Computed properties of MnFeCl4 (C2/m)

The starting structure is that of FeCl2 (R-3m), with half of the Fe replaced by Mn in one ordered arrangement.

rVV10: plane-wave DFT (our DFT code), gave the structure
rev-vdW-DF2+U: plane-wave DFT (VASP; U = 3.9 eV on Mn d, U = 4 eV on Fe d), at the rVV10 geometry

Computing times, on virtual CPUs of a shared Intel Xeon (Granite Rapids) server
Method | k-points | One run
rVV10 (our DFT code) | 12×12×7 | 56 s on 8 CPUs
rev-vdW-DF2+U (VASP) | 12×12×7 | not given
One run is the wall time to compute the 6-atom cell from scratch, at fixed geometry with those k-points, plus any analysis of its bands, orbitals and charges, which differs between methods.

The density of states is a broadened average over interpolated bands, and can be 20% or more from the value at the Fermi level itself. The formation energy's elemental references include antiferromagnetic fcc Mn. Bulk MnFeCl4 was computed with parallel spins. At its relaxed geometry under rVV10, the lower of two antiparallel starts ends within 15 meV per magnetic atom, so the true order is left open. The geometry comes from the rVV10 functional, which tends to make lattice constants too large, by up to about 3%.

Property | rVV10 | rev-vdW-DF2+U
Band gap (eV) | 0.00 | 2.79
Formation energy (eV/atom) | −1.045 | n/a
Spin moment per atom (μB) | 1.50 | 1.50
Volume per atom (Å³) | 22.08 | n/a
Density of states at E_F (states/eV per atom) | 0.84 | n/a

It has no band gap in rVV10, and the states at the Fermi level are mainly Fe d.

The crystal is monoclinic (C2/m). Its primitive cell in POSCAR format:
MnFeCl4
1.0
5.8718 -1.8091 -0.0813
5.8718 1.8091 -0.0813
-1.0377 0 6.2513
Cl Mn Fe
4 1 1
Direct
0.1203 0.1203 0.3783
0.3787 0.3787 0.1323
0.6213 0.6213 0.8677
0.8797 0.8797 0.6217
0 0 0
0.5 0.5 0.5